Relaxed structures: LaGd3O6

One point defect at a time was put into LaGd3O6: O vacancy (site 3 of 6); O vacancy (site 4 of 6); Gd vacancy (site 2 of 3). The perfect cell has 30 atoms. Its lattice was held, and the atoms relaxed.

A neutral O vacancy (site 3 of 6) in LaGd3O6 (Pm), 30-atom cell, spin-polarized, relaxed in PBE:
29
Lattice="6.0119 -3.7814 -0.0171 -0.0187 3.7814 6.6046 -6.0119 -7.5628 0.0171" pbc="T T T"
Gd 1.509 -5.703 1.042
O 3.84 -5.677 1.032
Gd 1.541 -1.867 1.033
O 3.834 -1.883 1.04
Gd -4.58 -5.668 1.062
O -3.91 -7.513 2.195
O -3.886 -3.832 2.193
La -1.424 -3.753 2.229
O 1.989 -3.785 2.188
La 4.537 -3.783 2.206
La -1.458 -7.582 2.265
O -0.057 -1.868 3.386
O 5.965 -1.861 3.36
O -0.012 -5.723 3.479
Gd -4.485 -3.767 4.438
O -2.15 -3.782 4.44
Gd 1.507 -3.811 4.439
O 3.814 -3.777 4.423
Gd 1.496 0.012 4.417
O 3.816 -0.003 4.45
O -3.89 -5.66 5.501
Gd -1.5 -5.672 5.496
Gd -1.472 -1.879 5.464
O 2.088 -1.894 5.487
Gd 4.502 -1.901 5.48
O -3.786 -1.902 5.592
O 0.031 -3.834 6.531
O -0.024 0.05 6.487
O -5.988 -3.779 6.563

A neutral O vacancy (site 4 of 6) in LaGd3O6 (Pm), 30-atom cell, spin-polarized, relaxed in PBE (doubtful: the result may have an error that comes from the set-up or the analysis):
29
Lattice="6.0119 -3.7814 -0.0171 -0.0187 3.7814 6.6046 -6.0119 -7.5628 0.0171" pbc="T T T"
Gd -4.465 -5.651 1.03
O -2.149 -5.644 1.03
Gd 1.55 -1.888 1.009
O 3.855 -1.893 1.031
Gd 1.514 -5.694 1.064
O 3.821 -5.697 1.073
O -3.979 -7.551 2.205
La -1.477 -7.521 2.192
O -3.992 -3.797 2.244
O 2.013 -3.779 2.184
La 4.544 -3.814 2.187
La -1.418 -3.79 2.261
O -0.074 -5.656 3.406
O -0.05 -1.895 3.429
Gd 1.496 -3.761 4.416
O 3.85 -3.74 4.403
O 3.879 -0.05 4.417
Gd 1.535 -0.045 4.422
Gd -4.487 -3.759 4.458
O -2.162 -3.775 4.48
O -3.867 -5.695 5.475
Gd -1.495 -5.688 5.48
O -3.871 -1.859 5.479
Gd -1.484 -1.859 5.475
O 2.122 -1.902 5.529
Gd 4.495 -1.909 5.553
O 0.029 -3.768 6.534
O 0.003 0.015 6.543
O -5.991 -3.813 6.557

A neutral Gd vacancy (site 2 of 3) in LaGd3O6 (Pm), 30-atom cell, spin-polarized, relaxed in PBE:
29
Lattice="6.0119 -3.7814 -0.0171 -0.0187 3.7814 6.6046 -6.0119 -7.5628 0.0171" pbc="T T T"
O -2.257 -5.691 1.047
Gd 1.539 -5.659 1.103
O 3.889 -5.7 1.077
Gd -4.518 -5.643 1.059
Gd 1.707 -1.856 1.057
O 3.933 -1.813 1.175
O -4.069 -7.505 2.234
O -3.977 -3.839 2.196
La 4.587 -3.757 2.211
O 2.122 -3.732 2.188
La -1.467 -3.822 2.288
La -1.497 -7.512 2.35
O 0.156 -5.644 3.021
O 5.924 -1.861 3.432
O -0.006 -1.923 3.5
Gd 1.475 -3.776 4.401
O 3.834 -3.821 4.435
Gd -4.541 -3.74 4.412
O -2.299 -3.624 4.405
Gd 1.438 -0.041 4.434
O 3.681 -0.173 4.471
O 1.961 -5.64 5.51
Gd -1.497 -1.933 5.521
O 2.168 -1.9 5.493
Gd 4.574 -1.922 5.512
O 1.951 1.88 5.464
O 0.206 -3.356 6.48
O 0.009 -0.103 6.485
O 0.199 3.352 6.476
